Relaxed structures: HfNi2Si2

In HfNi2Si2, every Hf atom was replaced by Nb or Ta. Each began in the structure of HfNi2Si2, and the atoms and the lattice relaxed within its symmetry.

HfNi2Si2 (I4/mmm), relaxed in HSE06 (VASP):
{"group": "I4/mmm", "cell": {"a": 3.735, "c": 9.513}, "sites": [["Hf", "2a", 0, 0, 0], ["Ni", "4d", 0, 0.5, 0.25], ["Si", "4e", 0, 0, 0.3793]]}

NbNi2Si2 (I4/mmm), relaxed in vdW-DF2 (VASP):
{"group": "I4/mmm", "cell": {"a": 3.693, "c": 10.125}, "sites": [["Nb", "2a", 0, 0, 0], ["Ni", "4d", 0, 0.5, 0.25], ["Si", "4e", 0, 0, 0.3844]]}

NbNi2Si2 (I4/mmm), relaxed in LDA (Quantum ESPRESSO):
{"group": "I4/mmm", "cell": {"a": 3.55, "c": 9.816}, "sites": [["Nb", "2a", 0, 0, 0], ["Ni", "4d", 0, 0.5, 0.25], ["Si", "4e", 0, 0, 0.3838]]}

TaNi2Si2 (I4/mmm), relaxed in vdW-DF2 (VASP):
{"group": "I4/mmm", "cell": {"a": 3.681, "c": 10.111}, "sites": [["Ni", "4d", 0, 0.5, 0.25], ["Si", "4e", 0, 0, 0.385], ["Ta", "2a", 0, 0, 0]]}

TaNi2Si2 (I4/mmm), relaxed in LDA (Quantum ESPRESSO):
{"group": "I4/mmm", "cell": {"a": 3.543, "c": 9.79}, "sites": [["Ni", "4d", 0, 0.5, 0.25], ["Si", "4e", 0, 0, 0.3842], ["Ta", "2a", 0, 0, 0]]}

TaNi2Si2 (I4/mmm), relaxed in r2SCAN+rVV10 (VASP):
{"group": "I4/mmm", "cell": {"a": 3.571, "c": 9.881}, "sites": [["Ni", "4d", 0, 0.5, 0.25], ["Si", "4e", 0, 0, 0.3844], ["Ta", "2a", 0, 0, 0]]}

TaNi2Si2 (I4/mmm), relaxed in HSEsol (VASP):
{"group": "I4/mmm", "cell": {"a": 3.549, "c": 9.785}, "sites": [["Ni", "4d", 0, 0.5, 0.25], ["Si", "4e", 0, 0, 0.3836], ["Ta", "2a", 0, 0, 0]]}

TaNi2Si2 (I4/mmm), relaxed in HSE06 (VASP):
{"group": "I4/mmm", "cell": {"a": 3.572, "c": 9.846}, "sites": [["Ni", "4d", 0, 0.5, 0.25], ["Si", "4e", 0, 0, 0.3839], ["Ta", "2a", 0, 0, 0]]}

TaNi2Si2 (I4/mmm), held on the lattice of HfNi2Si2, relaxed in r2SCAN (VASP):
{"group": "I4/mmm", "cell": {"a": 3.722, "c": 9.607}, "sites": [["Ni", "4d", 0, 0.5, 0.25], ["Si", "4e", 0, 0, 0.3805], ["Ta", "2a", 0, 0, 0]]}

TaNi2Si2 (I4/mmm), held on the lattice of HfNi2Si2, relaxed in PBEsol (VASP):
{"group": "I4/mmm", "cell": {"a": 3.711, "c": 9.604}, "sites": [["Ni", "4d", 0, 0.5, 0.25], ["Si", "4e", 0, 0, 0.3806], ["Ta", "2a", 0, 0, 0]]}

TaNi2Si2 (I4/mmm), held on the lattice of HfNi2Si2, relaxed in vdW-DF2 (VASP):
{"group": "I4/mmm", "cell": {"a": 3.833, "c": 9.793}, "sites": [["Ni", "4d", 0, 0.5, 0.25], ["Si", "4e", 0, 0, 0.381], ["Ta", "2a", 0, 0, 0]]}

TaNi2Si2 (I4/mmm), held on the lattice of HfNi2Si2, relaxed in LDA (Quantum ESPRESSO):
{"group": "I4/mmm", "cell": {"a": 3.684, "c": 9.514}, "sites": [["Ni", "4d", 0, 0.5, 0.25], ["Si", "4e", 0, 0, 0.3802], ["Ta", "2a", 0, 0, 0]]}

TaNi2Si2 (I4/mmm), held on the lattice of HfNi2Si2, relaxed in HSE06 (VASP):
{"group": "I4/mmm", "cell": {"a": 3.737, "c": 9.506}, "sites": [["Ni", "4d", 0, 0.5, 0.25], ["Si", "4e", 0, 0, 0.379], ["Ta", "2a", 0, 0, 0]]}
